Crystal record: Al4Nb7Mo (I4/mmm)

This crystal was derived from TaMo2 (P4/mmm) by replacing 87.5% of the Mo by Nb in an ordered pattern, then replacing Ta by Al.

How was it computed?
The geometry is from PBEsol (420 eV cutoff) under symmetry constraints. Values from the hybrid HSE06 and the machine-learned potential SevenNet-l3i5 follow a separate relaxation.

Computing times, on virtual CPUs of a shared AMD EPYC server
Method | k-points | One run
PBEsol | 6×6×6 | 33 s on 1 CPU
r2SCAN | 6×6×6 | 45 s on 1 CPU
HSE06 | 6×6×6 | 39 s on 8 CPUs
SevenNet-l3i5 | n/a | under 1 s on 1 CPU
One run is the wall time to compute the 12-atom cell from scratch, at fixed geometry with those k-points, plus any analysis of its bands, orbitals and charges, which differs between methods.

PBEsol: This metal's shear constants change too much with the k-mesh or smearing to give. HSE06 tends to make a metal's bands too wide and its moments too large, so a GGA is often nearer to measurement. The density of states is a broadened average over interpolated bands, and can be 20% or more from the value at the Fermi level itself.

Where are the atoms?
{"space_group": "I4/mmm (No. 139)", "abc_angstrom": [4.797, 4.797, 17.345], "angles": [90, 90, 90], "sites": [["Mo", "2a", 0, 0, 0], ["Nb", "2b", 0, 0, 0.5], ["Nb", "4d", 0, 0.5, 0.25], ["Nb", "8g", 0, 0.5, 0.0861], ["Al", "4e", 0, 0, 0.1681], ["Al", "4e", 0, 0, 0.3311]]}

What does the calculation predict?
Formation energy (eV/atom): PBEsol gives −0.144, HSE06 gives −0.209, SevenNet-l3i5 gives −0.196
Volume per atom (Å³): PBEsol gives 16.63, HSE06 gives 16.82, SevenNet-l3i5 gives 17.26
Bulk modulus (GPa): PBEsol gives 169
Density of states within 0.4 eV of E_F (states/eV per atom): PBEsol gives 0.80, HSE06 gives 0.57
Highest phonon at Γ (cm⁻¹): PBEsol gives 320, HSE06 gives 330, SevenNet-l3i5 gives 320

It has no band gap in PBEsol, and the states at the Fermi level are mainly Nb d. It has none in HSE06 either.

What is known of its stability?
At 0 K, SevenNet-l3i5 finds it unstable, with imaginary vibration at the zone centre (down to 31i cm⁻¹).